Relaxed structures: Ti2ZnN

In Ti2ZnN, one Ti atom in 16 was replaced by V, Mo or Hf. All runs used one cell of 32 atoms, in which the atoms and the lattice relaxed.

Ti2ZnN (P63/mmc), relaxed in r2SCAN+SOC:
{"group": "P6_3/mmc", "cell": {"a": 3.004, "c": 13.312}, "sites": [["N", "2a", 0, 0, 0], ["Ti", "4f", "1/3", "2/3", 0.0846], ["Zn", "2d", "1/3", "2/3", 0.75]]}

V substituting for Ti in Ti2ZnN (P63/mmc), 1 in 16, relaxed in r2SCAN:
{"group": "P3m1", "cell": {"a": 5.99, "c": 13.276}, "sites": [["N", "1b", "1/3", "2/3", 0.5013], ["N", "1b", "1/3", "2/3", 0.9987], ["N", "3d", 0.3333, 0.1667, 0.5012], ["N", "3d", 0.334, 0.167, 0.9997], ["Ti", "1a", 0, 0, 0.9159], ["Ti", "1c", "2/3", "1/3", 0.0846], ["Ti", "1c", "2/3", "1/3", 0.4164], ["Ti", "3d", 0.0002, 0.5001, 0.9137], ["Ti", "3d", 0.166, 0.3321, 0.4164], ["Ti", "3d", 0.1671, 0.3342, 0.0846], ["Ti", "3d", 0.5003, 0.0005, 0.5869], ["V", "1a", 0, 0, 0.5788], ["Zn", "1a", 0, 0, 0.2504], ["Zn", "1c", "2/3", "1/3", 0.7508], ["Zn", "3d", 0.0002, 0.5001, 0.2505], ["Zn", "3d", 0.1578, 0.3157, 0.748]]}

V substituting for Ti in Ti2ZnN (P63/mmc), 1 in 16, relaxed in PBEsol:
{"group": "P3m1", "cell": {"a": 5.953, "c": 13.185}, "sites": [["N", "1b", "1/3", "2/3", 0.5011], ["N", "1b", "1/3", "2/3", 0.9988], ["N", "3d", 0.3331, 0.1665, 0.5014], ["N", "3d", 0.334, 0.167, 0.9996], ["Ti", "1a", 0, 0, 0.916], ["Ti", "1c", "2/3", "1/3", 0.0843], ["Ti", "1c", "2/3", "1/3", 0.4168], ["Ti", "3d", 0.0002, 0.5001, 0.914], ["Ti", "3d", 0.1662, 0.3323, 0.4166], ["Ti", "3d", 0.1671, 0.3341, 0.0844], ["Ti", "3d", 0.5001, 0.0002, 0.5866], ["V", "1a", 0, 0, 0.5785], ["Zn", "1a", 0, 0, 0.2503], ["Zn", "1c", "2/3", "1/3", 0.7508], ["Zn", "3d", 0.0002, 0.5001, 0.2505], ["Zn", "3d", 0.1579, 0.3158, 0.748]]}

V substituting for Ti in Ti2ZnN (P63/mmc), 1 in 16, relaxed in r2SCAN+SOC:
{"group": "P3m1", "cell": {"a": 5.99, "c": 13.273}, "sites": [["N", "1b", "1/3", "2/3", 0.5013], ["N", "1b", "1/3", "2/3", 0.9987], ["N", "3d", 0.3333, 0.1667, 0.5013], ["N", "3d", 0.334, 0.167, 0.9997], ["Ti", "1a", 0, 0, 0.9159], ["Ti", "1c", "2/3", "1/3", 0.0846], ["Ti", "1c", "2/3", "1/3", 0.4164], ["Ti", "3d", 0.0002, 0.5001, 0.9137], ["Ti", "3d", 0.166, 0.3321, 0.4164], ["Ti", "3d", 0.1671, 0.3342, 0.0846], ["Ti", "3d", 0.5003, 0.0005, 0.5869], ["V", "1a", 0, 0, 0.5788], ["Zn", "1a", 0, 0, 0.2504], ["Zn", "1c", "2/3", "1/3", 0.7508], ["Zn", "3d", 0.0002, 0.5001, 0.2505], ["Zn", "3d", 0.1578, 0.3155, 0.748]]}

V substituting for Ti in Ti2ZnN (P63/mmc), 1 in 16, relaxed in HSE06:
{"group": "P3m1", "cell": {"a": 5.977, "c": 13.322}, "sites": [["N", "1b", "1/3", "2/3", 0.5015], ["N", "1b", "1/3", "2/3", 0.9988], ["N", "3d", 0.3339, 0.1669, 0.9997], ["N", "3d", 0.3342, 0.1671, 0.5011], ["Ti", "1a", 0, 0, 0.917], ["Ti", "1c", "2/3", "1/3", 0.0831], ["Ti", "1c", "2/3", "1/3", 0.4182], ["Ti", "3d", 0.0002, 0.5001, 0.9155], ["Ti", "3d", 0.1655, 0.3311, 0.4184], ["Ti", "3d", 0.1671, 0.3343, 0.083], ["Ti", "3d", 0.5005, 0.0009, 0.5851], ["V", "1a", 0, 0, 0.5759], ["Zn", "1a", 0, 0, 0.2503], ["Zn", "1c", "2/3", "1/3", 0.7509], ["Zn", "3d", 0.0001, 0.5, 0.2507], ["Zn", "3d", 0.1607, 0.3215, 0.7479]]}

Mo substituting for Ti in Ti2ZnN (P63/mmc), 1 in 16, relaxed in r2SCAN:
{"group": "P3m1", "cell": {"a": 5.993, "c": 13.336}, "sites": [["Mo", "1a", 0, 0, 0.5855], ["N", "1b", "1/3", "2/3", 0.5007], ["N", "1b", "1/3", "2/3", 0.9995], ["N", "3d", 0.3334, 0.1667, 0.0002], ["N", "3d", 0.3408, 0.1704, 0.4975], ["Ti", "1a", 0, 0, 0.9153], ["Ti", "1c", "2/3", "1/3", 0.0851], ["Ti", "1c", "2/3", "1/3", 0.4135], ["Ti", "3d", 0, 0.5, 0.9151], ["Ti", "3d", 0.1659, 0.3318, 0.4157], ["Ti", "3d", 0.1668, 0.3335, 0.0848], ["Ti", "3d", 0.5003, 0.0007, 0.5863], ["Zn", "1a", 0, 0, 0.2502], ["Zn", "1c", "2/3", "1/3", 0.7515], ["Zn", "3d", 0.0031, 0.5015, 0.2498], ["Zn", "3d", 0.1614, 0.3229, 0.7501]]}

Mo substituting for Ti in Ti2ZnN (P63/mmc), 1 in 16, relaxed in PBEsol:
{"group": "P3m1", "cell": {"a": 5.959, "c": 13.237}, "sites": [["Mo", "1a", 0, 0, 0.5847], ["N", "1b", "1/3", "2/3", 0.5007], ["N", "1b", "1/3", "2/3", 0.9996], ["N", "3d", 0.3335, 0.1667, 0.0001], ["N", "3d", 0.3404, 0.1702, 0.498], ["Ti", "1a", 0, 0, 0.9156], ["Ti", "1c", "2/3", "1/3", 0.0848], ["Ti", "1c", "2/3", "1/3", 0.4139], ["Ti", "3d", 0.0002, 0.5001, 0.9153], ["Ti", "3d", 0.1662, 0.3324, 0.416], ["Ti", "3d", 0.1668, 0.3335, 0.0845], ["Ti", "3d", 0.5002, 0.0004, 0.586], ["Zn", "1a", 0, 0, 0.2502], ["Zn", "1c", "2/3", "1/3", 0.7514], ["Zn", "3d", 0.0027, 0.5014, 0.2498], ["Zn", "3d", 0.1613, 0.3227, 0.75]]}

Mo substituting for Ti in Ti2ZnN (P63/mmc), 1 in 16, relaxed in r2SCAN+SOC:
{"group": "P3m1", "cell": {"a": 5.993, "c": 13.335}, "sites": [["Mo", "1a", 0, 0, 0.5855], ["N", "1b", "1/3", "2/3", 0.5007], ["N", "1b", "1/3", "2/3", 0.9995], ["N", "3d", 0.3334, 0.1667, 0.0002], ["N", "3d", 0.3408, 0.1704, 0.4975], ["Ti", "1a", 0, 0, 0.9153], ["Ti", "1c", "2/3", "1/3", 0.0851], ["Ti", "1c", "2/3", "1/3", 0.4135], ["Ti", "3d", 0.0001, 0.5, 0.9151], ["Ti", "3d", 0.1659, 0.3318, 0.4157], ["Ti", "3d", 0.1668, 0.3335, 0.0848], ["Ti", "3d", 0.5003, 0.0007, 0.5863], ["Zn", "1a", 0, 0, 0.2502], ["Zn", "1c", "2/3", "1/3", 0.7515], ["Zn", "3d", 0.0031, 0.5016, 0.2498], ["Zn", "3d", 0.1614, 0.3229, 0.7501]]}

Mo substituting for Ti in Ti2ZnN (P63/mmc), 1 in 16, relaxed in HSE06:
{"group": "P3m1", "cell": {"a": 5.969, "c": 13.414}, "sites": [["Mo", "1a", 0, 0, 0.585], ["N", "1b", "1/3", "2/3", 0.5006], ["N", "1b", "1/3", "2/3", 0.9998], ["N", "3d", 0.3332, 0.1666, 0.0002], ["N", "3d", 0.3405, 0.1702, 0.4973], ["Ti", "1a", 0, 0, 0.9163], ["Ti", "1c", "2/3", "1/3", 0.0835], ["Ti", "1c", "2/3", "1/3", 0.415], ["Ti", "3d", 0.0002, 0.5001, 0.9168], ["Ti", "3d", 0.1654, 0.3308, 0.4171], ["Ti", "3d", 0.1667, 0.3333, 0.0833], ["Ti", "3d", 0.5004, 0.0009, 0.5849], ["Zn", "1a", 0, 0, 0.2499], ["Zn", "1c", "2/3", "1/3", 0.7517], ["Zn", "3d", 0.003, 0.5015, 0.2498], ["Zn", "3d", 0.1625, 0.3251, 0.7499]]}

Hf substituting for Ti in Ti2ZnN (P63/mmc), 1 in 16, relaxed in r2SCAN:
{"group": "P3m1", "cell": {"a": 6.038, "c": 13.343}, "sites": [["Hf", "1a", 0, 0, 0.5958], ["N", "1b", "1/3", "2/3", 0.0015], ["N", "1b", "1/3", "2/3", 0.4978], ["N", "3d", 0.3322, 0.1661, 0.0002], ["N", "3d", 0.3354, 0.1677, 0.4976], ["Ti", "1a", 0, 0, 0.9146], ["Ti", "1c", "2/3", "1/3", 0.0846], ["Ti", "1c", "2/3", "1/3", 0.4139], ["Ti", "3d", 0.002, 0.501, 0.582], ["Ti", "3d", 0.1662, 0.3324, 0.0845], ["Ti", "3d", 0.167, 0.334, 0.4141], ["Ti", "3d", 0.5003, 0.0005, 0.9173], ["Zn", "1a", 0, 0, 0.2496], ["Zn", "1c", "2/3", "1/3", 0.7488], ["Zn", "3d", 0.0001, 0.5001, 0.2492], ["Zn", "3d", 0.1798, 0.3597, 0.7531]]}

Hf substituting for Ti in Ti2ZnN (P63/mmc), 1 in 16, relaxed in PBEsol:
{"group": "P3m1", "cell": {"a": 6.0, "c": 13.254}, "sites": [["Hf", "1a", 0, 0, 0.5958], ["N", "1b", "1/3", "2/3", 0.0015], ["N", "1b", "1/3", "2/3", 0.4978], ["N", "3d", 0.3322, 0.1661, 0.0003], ["N", "3d", 0.3356, 0.1678, 0.4974], ["Ti", "1a", 0, 0, 0.9149], ["Ti", "1c", "2/3", "1/3", 0.0844], ["Ti", "1c", "2/3", "1/3", 0.4138], ["Ti", "3d", 0.0018, 0.5009, 0.5817], ["Ti", "3d", 0.1662, 0.3323, 0.0844], ["Ti", "3d", 0.1669, 0.3338, 0.4141], ["Ti", "3d", 0.5003, 0.0006, 0.9176], ["Zn", "1a", 0, 0, 0.2496], ["Zn", "1c", "2/3", "1/3", 0.7488], ["Zn", "3d", 0.0001, 0.5001, 0.2491], ["Zn", "3d", 0.1798, 0.3596, 0.7532]]}

Hf substituting for Ti in Ti2ZnN (P63/mmc), 1 in 16, relaxed in r2SCAN+SOC:
{"group": "P3m1", "cell": {"a": 6.038, "c": 13.34}, "sites": [["Hf", "1a", 0, 0, 0.5957], ["N", "1b", "1/3", "2/3", 0.0015], ["N", "1b", "1/3", "2/3", 0.4978], ["N", "3d", 0.3322, 0.1661, 0.0002], ["N", "3d", 0.3353, 0.1677, 0.4977], ["Ti", "1a", 0, 0, 0.9146], ["Ti", "1c", "2/3", "1/3", 0.0846], ["Ti", "1c", "2/3", "1/3", 0.4139], ["Ti", "3d", 0.002, 0.501, 0.5821], ["Ti", "3d", 0.1662, 0.3324, 0.0845], ["Ti", "3d", 0.167, 0.334, 0.414], ["Ti", "3d", 0.5003, 0.0005, 0.9172], ["Zn", "1a", 0, 0, 0.2496], ["Zn", "1c", "2/3", "1/3", 0.7488], ["Zn", "3d", 0.0001, 0.5001, 0.2492], ["Zn", "3d", 0.1797, 0.3595, 0.753]]}

Hf substituting for Ti in Ti2ZnN (P63/mmc), 1 in 16, relaxed in HSE06:
{"group": "P3m1", "cell": {"a": 6.02, "c": 13.418}, "sites": [["Hf", "1a", 0, 0, 0.5938], ["N", "1b", "1/3", "2/3", 0.0014], ["N", "1b", "1/3", "2/3", 0.4981], ["N", "3d", 0.3325, 0.1662, 0.0003], ["N", "3d", 0.3369, 0.1685, 0.4971], ["Ti", "1a", 0, 0, 0.9168], ["Ti", "1c", "2/3", "1/3", 0.0831], ["Ti", "1c", "2/3", "1/3", 0.4149], ["Ti", "3d", 0.002, 0.501, 0.5804], ["Ti", "3d", 0.1662, 0.3325, 0.083], ["Ti", "3d", 0.1673, 0.3346, 0.4156], ["Ti", "3d", 0.5003, 0.0006, 0.9188], ["Zn", "1a", 0, 0, 0.2496], ["Zn", "1c", "2/3", "1/3", 0.7487], ["Zn", "3d", 0.0007, 0.5004, 0.2491], ["Zn", "3d", 0.1773, 0.3546, 0.7535]]}
